Relaxed structures: CGeSi14

One point defect at a time was put into CGeSi14: Si vacancy (site 3 of 4); Li interstitial; O interstitial. The perfect cell has 32 atoms. Its lattice was held, and the atoms relaxed.

CGeSi14 (P-4m2), relaxed in PBEsol (VASP):
{"group": "P-4m2", "cell": {"a": 7.516, "c": 5.285}, "sites": [["C", "1b", 0.5, 0.5, 0], ["Ge", "1a", 0, 0, 0], ["Si", "2g", 0, 0.5, 0.0024], ["Si", "4i", 0.2635, 0.2635, 0.5], ["Si", "4j", 0, 0.2604, 0.7326], ["Si", "4k", 0.283, 0.5, 0.2124]]}

A neutral Si vacancy (site 3 of 4) in CGeSi14 (P-4m2), 32-atom cell, relaxed in PBEsol (VASP):
{"group": "C2", "cell": {"a": 14.991, "b": 10.63, "c": 10.57, "beta": 134.84}, "sites": [["C", "4c", 0.0027, 0.4969, 0.2599], ["Ge", "4c", 0.0007, 0.0024, 0.7455], ["Si", "2a", 0, 0.7362, 0], ["Si", "2b", 0, 0.2602, 0.5], ["Si", "2b", 0, 0.7374, 0.5], ["Si", "4c", 0.0813, 0.3665, 0.9299], ["Si", "4c", 0.0883, 0.1658, 0.2082], ["Si", "4c", 0.1074, 0.6031, 0.2529], ["Si", "4c", 0.1121, 0.6096, 0.7556], ["Si", "4c", 0.1187, 0.3989, 0.4838], ["Si", "4c", 0.1283, 0.8757, 0.0129], ["Si", "4c", 0.1359, 0.8664, 0.518], ["Si", "4c", 0.1401, 0.1188, 0.7482], ["Si", "4c", 0.2168, 0.4792, 0.2157], ["Si", "4c", 0.2424, 0.0227, 0.2455], ["Si", "4c", 0.2448, 0.2466, 0.4995], ["Si", "4c", 0.2478, 0.2487, 0.9923]]}

A neutral Li interstitial in CGeSi14 (P-4m2), 32-atom cell, relaxed in PBEsol (VASP):
{"group": "Fmm2", "cell": {"a": 15.033, "b": 15.033, "c": 10.57}, "sites": [["C", "8c", 0, 0.2495, 0.7503], ["Ge", "8d", 0.2452, 0, 0.2437], ["Li", "4a", 0, 0, 0.0181], ["Si", "4a", 0, 0, 0.2568], ["Si", "4a", 0, 0, 0.7512], ["Si", "8b", 0.25, 0.25, 0.2545], ["Si", "8c", 0, 0.1408, 0.6455], ["Si", "8c", 0, 0.1425, 0.1466], ["Si", "8d", 0.1213, 0, 0.3875], ["Si", "8d", 0.1267, 0, 0.8771], ["Si", "16e", 0.1079, 0.2497, 0.356], ["Si", "16e", 0.118, 0.1325, 0.5013], ["Si", "16e", 0.1189, 0.1321, 0.9991], ["Si", "16e", 0.2499, 0.1323, 0.116]]}

A neutral O interstitial in CGeSi14 (P-4m2), 32-atom cell, relaxed in PBEsol (VASP):
33
Lattice="0 -7.5164 5.2852 7.5164 0 5.2852 0 7.5164 5.2852" pbc="T T T"
Ge 0.026 -0.041 0.059
Si 0.102 -1.863 3.773
Si 3.754 2.131 4.206
Si 3.733 -2.087 4.29
Si 0.371 -3.727 5.048
Ge 0.03 -0.011 5.329
Si 3.75 0.026 5.347
Si 0.012 3.755 5.316
C 3.704 3.752 5.341
Si 2.258 -3.758 6.421
Si 2.088 3.764 6.447
Si 5.129 3.79 6.643
Si 2.012 -7.48 6.706
Si 5.57 -0.031 6.74
Si 1.971 0.016 6.763
Si 2.083 5.587 7.91
Si 1.985 -5.52 7.956
Si 5.546 -5.545 7.972
Si 1.984 -1.986 7.951
Si 5.556 -2 7.984
Si 5.514 1.926 7.984
Si 2.004 1.988 7.978
Si 5.444 5.607 8.065
Si 0.021 1.87 9.171
Si 7.515 1.945 9.19
Si 3.754 -2.137 9.491
Si 3.779 2.131 9.505
Si 3.785 0.009 10.568
C 3.864 3.758 10.624
O 6.613 -3.427 11.316
Si 5.463 3.753 11.742
Si 5.568 -0.005 12.012
Si 7.503 -1.966 14.46
